Computed properties of B12GeC2 (Cm)

B12GeC2 was built from B4C (Cm) by replacing 33.3% of the C by Ge in an ordered pattern.

Method
The geometry is from PBEsol (VASP, 520 eV cutoff) under symmetry constraints. Single-point runs followed with the hybrid PBE0@PBE (GPAW). Values from the machine-learned potential MACE-MPA-0 follow a separate relaxation.

Computing times, on virtual CPUs of a shared server
Method | k-points | One run
PBEsol (VASP) | 7×7×7 | not given
LAK (VASP) | 7×7×7 | not given
PBE0@PBE (GPAW) | 4×4×4 | 5.1 min on 2 CPUs
MACE-MPA-0 | n/a | under 1 s on 1 CPU
One run is the wall time to compute the 15-atom cell from scratch, at fixed geometry with those k-points, plus any analysis of its bands, orbitals and charges, which differs between methods.

The formation energy's elemental references include diamond-cubic C.

Structure
The crystal is monoclinic (Cm). Its primitive cell in extended XYZ format, in Å:
15
Lattice="4.4445 -2.8507 -0.2184 4.4445 2.8507 -0.2184 -2.689 0 4.8761" pbc="T T T"
B 2.313 0 3.586
B 4.616 -0.987 2.243
B 1.606 0.919 2.269
B 4.616 0.987 2.243
B 1.606 -0.919 2.269
B 2.065 0 0.787
B 4.062 0 3.642
B 3.138 -1.487 3.104
B 3.004 1.518 1.338
B 3.138 1.487 3.104
B 3.004 -1.518 1.338
B 6.141 0 4.421
Ge 4.149 0 0.476
C -1.427 0 4.224
C 7.525 0 0.22

Ge has 6 B at 1.96 to 2.11 Å.

Properties
Property | Method and value
Band gap (eV) | PBEsol gives 2.23, PBE0@PBE gives 3.94
Formation energy (eV/atom) | PBEsol gives −0.034, MACE-MPA-0 gives −0.014
Volume per atom (Å³) | PBEsol gives 8.01, MACE-MPA-0 gives 7.98
Bulk modulus (GPa) | MACE-MPA-0 gives 202
Harmonic-mean electron mass (m_e) | PBEsol gives 0.430

In PBEsol the gap is indirect; the valence edge is mainly B p; the conduction edge is mainly B p and B s.

Stability
At 0 K, MACE-MPA-0 finds no imaginary vibration in a supercell of 60 atoms.